CoFeC4 (R-3m)

CoFeC4 was modelled from CoNiC4 (R-3m; itself made from CoSi2 by substitution) by replacing Ni by Fe.

How was it computed?
The geometry is from PBEsol (Quantum ESPRESSO, 45 Ry cutoff) under symmetry constraints. Single-point runs followed with r2SCAN (VASP). Values from the machine-learned potential PET-OMat-S follow a separate relaxation.

Computing times, on virtual CPUs of a shared server
Method | k-points | One run
PBEsol (Quantum ESPRESSO) | 14×14×14 | 3.1 min on 8 CPUs
r2SCAN (VASP) | 14×14×14 | not given
PET-OMat-S | n/a | under 1 s on 1 CPU
One run is the wall time to compute the 6-atom cell from scratch, at fixed geometry with those k-points, plus any analysis of its bands, orbitals and charges, which differs between methods.

A machine-learned potential finds that this structure, once disturbed, distorts and gains at least 1011 meV per atom. The density of states is a broadened average over interpolated bands, and can be 20% or more from the value at the Fermi level itself. The properties listed below are for a state with no moment on Co or Fe. The formation energy's elemental references include diamond-cubic C.

Where are the atoms?
The crystal is trigonal (R-3m). Its primitive cell in POSCAR format:
CoFeC4
1.0
1.6506 2.8589 0
-1.6506 2.8589 0
0 -1.9059 4.8841
C Co Fe
4 1 1
Direct
0.1375 0.1375 0.4124
0.364 0.364 0.0921
0.636 0.636 0.9079
0.8625 0.8625 0.5876
0 0 0
0.5 0.5 0.5

What does the calculation predict?
Formation energy (eV/atom): PBEsol gives 1.574, PET-OMat-S gives 1.559
Volume per atom (Å³): PBEsol gives 7.68, PET-OMat-S gives 7.85
Density of states at E_F (states/eV per atom): PBEsol gives 0.66, r2SCAN gives 0.60

It has no band gap in PBEsol, and the states at the Fermi level are mainly C p, Co d and Fe d.

What is known of its stability?
At 0 K, PET-OMat-S finds it unstable against strain. In PBEsol it is unstable against its elements.